Crystal record: SrCaMoWO8 (I-4)

SrCaMoWO8 was built from SrCaW2O8 (I-4; itself made from CaWO4 by substitution) by replacing 50% of the W by Mo in an ordered pattern.

Structure relaxed by PBE in the program Quantum ESPRESSO. Also run on that structure: the hybrid HSE06@PBE (GPAW) and r2SCAN (VASP). Relaxed separately: the machine-learned potential SevenNet-l3i5.

Computing times, on virtual CPUs of a shared server
Method | k-points | One run
PBE (Quantum ESPRESSO) | 5×5×5 | 3.5 min on 6 CPUs
r2SCAN (VASP) | 5×5×5 | not given
HSE06@PBE (GPAW) | 3×3×3 | not given
SevenNet-l3i5 | n/a | 1 s on 1 CPU
One run is the wall time to compute the 12-atom cell from scratch, at fixed geometry with those k-points, plus any analysis of its bands, orbitals and charges, which differs between methods.

Spin-orbit coupling is left out of the properties listed below, though the crystal holds W.

Property | Method and value
Band gap (eV) | PBE gives 3.70, HSE06@PBE gives 5.52, r2SCAN gives 4.07
Formation energy (eV/atom) | PBE gives −2.598
Volume per atom (Å³) | PBE gives 14.27, SevenNet-l3i5 gives 14.47
Bulk modulus (GPa) | SevenNet-l3i5 gives 66

In PBE the gap is nearly direct; the valence edge is mainly O p; the conduction edge is mainly Mo d.

At 0 K, SevenNet-l3i5 finds no imaginary vibration in a supercell of 48 atoms.

Tetragonal, I-4 (No. 82), with a = 5.386 Å, c = 11.806 Å
O 8g (0.243, 0.135, 0.0846), 8g (0.148, 0.264, 0.3314)
Ca 2d (1/2, 0, 1/4)
Sr 2b (0, 0, 1/2)
Mo 2c (0, 1/2, 1/4)
W 2a (0, 0, 0)

Sr has 8 O at 2.57 to 2.60 Å; Ca has 8 O at 2.50 to 2.55 Å; Mo has 4 O at 1.78 Å.